Relaxed structures: La2CoTiO6

In La2CoTiO6, every Ti atom was replaced by Sn or Hf. Each began in the structure of La2CoTiO6, and the atoms and the lattice relaxed within its symmetry.

La2CoTiO6 (Fm-3m), spin-polarized, not the ground state, unstable to distortion according to a learned potential, relaxed in PBE:
{"group": "Fm-3m", "cell": {"a": 7.867}, "sites": [["Co", "4b", 0, 0, 0.5], ["La", "8c", 0.25, 0.25, 0.25], ["O", "24e", 0, 0, 0.2461], ["Ti", "4a", 0, 0, 0]]}

La2CoHfO6 (Fm-3m), held on the lattice of La2CoTiO6, spin-polarized, relaxed in PBE:
{"group": "Fm-3m", "cell": {"a": 7.867}, "sites": [["Co", "4b", 0, 0, 0.5], ["Hf", "4a", 0, 0, 0], ["La", "8c", 0.25, 0.25, 0.25], ["O", "24e", 0, 0, 0.2562]]}
